Relaxed structures: LiSbS

Films of LiSbS were cut with (010) or (100) faces. Each has the bulk's composition, and bare surfaces. Indices refer to the conventional cell of the ordered crystal (P21/m). On the tetragonal axes of the simpler crystal in which S and Sb aren't told apart, (010) is of the type {100} and (100) is of the type {100}. The in-plane lattice was held at the bulk's, and all atoms relaxed.

LiSbS (P21/m), relaxed in PBEsol:
{"group": "P2_1/m", "cell": {"a": 4.408, "b": 4.355, "c": 7.071, "beta": 90.45}, "sites": [["Li", "2e", 0.248, 0.75, 0.0024], ["S", "2e", 0.2499, 0.25, 0.8484], ["Sb", "2e", 0.2227, 0.25, 0.5039]]}

The (010) surface of LiSbS (P21/m), 10.9 Å film, relaxed in r2SCAN:
15
Lattice="7.1365 -0.0491 0 -0.0507 4.4914 0 0 0 21.7016" pbc="T T F"
S 0.999 3.366 6.407
Li 0.205 1.115 6.527
Sb 3.408 3.37 6.604
Sb 3.605 1.098 8.602
S 6.042 1.077 8.619
Li 7.064 3.323 8.627
Li 7.115 1.079 10.851
S 1.01 3.378 10.851
Sb 3.44 3.381 10.851
Sb 3.605 1.098 13.099
S 6.042 1.077 13.082
Li 7.064 3.323 13.075
Sb 3.408 3.37 15.097
Li 0.205 1.115 15.174
S 0.999 3.366 15.295

The (010) surface of LiSbS (P21/m), 10.9 Å film, relaxed in PBEsol:
15
Lattice="7.0706 -0.0119 0 -0.0274 4.4075 0 0 0 21.7016" pbc="T T F"
S 1.003 3.309 6.415
Li 0.18 1.102 6.552
Sb 3.407 3.315 6.656
S 5.986 1.093 8.637
Li 7.034 3.298 8.639
Sb 3.541 1.105 8.651
Li 7.058 1.094 10.851
S 1.045 3.313 10.851
Sb 3.482 3.317 10.851
Sb 3.541 1.105 13.051
S 5.986 1.093 13.064
Li 7.034 3.298 13.062
Sb 3.407 3.315 15.046
Li 0.18 1.102 15.15
S 1.003 3.309 15.287

The (100) surface of LiSbS (P21/m), 8.8 Å film, relaxed in r2SCAN:
12
Lattice="4.3982 0 0 0 7.1365 0 0 0 19.6203" pbc="T T F"
S 3.299 1.066 6.437
Sb 3.299 3.493 6.548
Li 1.1 0.2 6.575
Sb 1.1 3.626 8.478
Li 3.299 0.026 8.682
S 1.1 6.056 8.664
Li 1.1 7.05 10.938
S 3.299 1.02 10.957
Sb 3.299 3.45 11.142
Li 3.299 6.876 13.045
Sb 1.1 3.584 13.072
S 1.1 6.01 13.183

The (100) surface of LiSbS (P21/m), 8.8 Å film, relaxed in PBEsol:
12
Lattice="4.3552 0 0 0 7.0706 0 0 0 19.6203" pbc="T T F"
S 3.266 1.014 6.45
Li 1.089 0.154 6.61
Sb 3.266 3.437 6.625
Sb 1.089 3.532 8.557
Li 3.266 0.002 8.689
S 1.089 5.971 8.696
S 3.266 1.04 10.924
Li 1.089 7.009 10.931
Sb 3.266 3.479 11.063
Sb 1.089 3.574 12.995
Li 3.266 6.857 13.011
S 1.089 5.996 13.17
